Monoclinic Tl5Br4I from first principles

The starting structure is a calculated one from the Alexandria database (agm006087003).

r2SCAN: meta-GGA DFT (VASP), gave the structure
G0W0@PBEsol: many-body GW (VASP), at the r2SCAN geometry
PBEsol: plane-wave DFT (VASP), relaxed for itself

Computing times, on virtual CPUs of a shared Intel Xeon server
Method | k-points | One run
r2SCAN (VASP) | 5×5×5 | not given
r2SCAN (GPAW) | 5×5×5 | 23 min on 8 CPUs
PBEsol (VASP) | 5×5×5 | not given
GLLB-SC (GPAW) | 5×5×5 | 12 min on 2 CPUs
HSE06 (VASP) | 3×3×3 | not given
G0W0@PBEsol (VASP) | 2×2×2 | not given
evGW0@PBEsol (VASP) | 2×2×2 | not given
One run is the wall time to compute the 10-atom cell from scratch, at fixed geometry with those k-points, plus any analysis of its bands, orbitals and charges, which differs between methods. Semilocal runs correct the energies, forces and stresses of HSE06 (VASP) for a coarse k-mesh, and a single run's time leaves them out.

The G0W0@PBEsol gap is rough, as its basis and k-mesh aren't fully converged. Spin-orbit coupling is left out of the properties listed below, though the crystal holds I and Tl. The formation energy's elemental references include the Br2 molecule and the I2 molecule.

data_Tl5Br4I
_symmetry_space_group_name_H-M 'C2/m'
_symmetry_Int_Tables_number 12
_cell_length_a 15.801
_cell_length_b 4.783
_cell_length_c 11.678
_cell_angle_alpha 90
_cell_angle_beta 119.4
_cell_angle_gamma 90
loop_
_atom_site_label
_atom_site_fract_x
_atom_site_fract_y
_atom_site_fract_z
Br1 0.2041 0 0.2925
Br2 0.4073 0 0.1068
I1 0 0 0.5
Tl1 0 0 0
Tl2 0.7967 0 0.1879
Tl3 0.3909 0 0.6048

Band gap (eV): r2SCAN gives 2.49, G0W0@PBEsol gives 3.03, PBEsol gives 1.81
Formation energy (eV/atom): r2SCAN gives −1.024, PBEsol gives −0.858
Volume per atom (Å³): r2SCAN gives 38.44, PBEsol gives 36.23

In r2SCAN the gap is nearly direct; the valence edge is mainly Br p and Tl s; the conduction edge is mainly Tl p. The self-consistent evGW0@PBEsol in the program VASP gives a band gap of 3.22 eV. GLLB-SC in the program GPAW disagrees on the band gap, giving 3.85 eV.

At 0 K, the machine-learned potential PET-OMAD-S finds no imaginary vibration in a supercell of 40 atoms.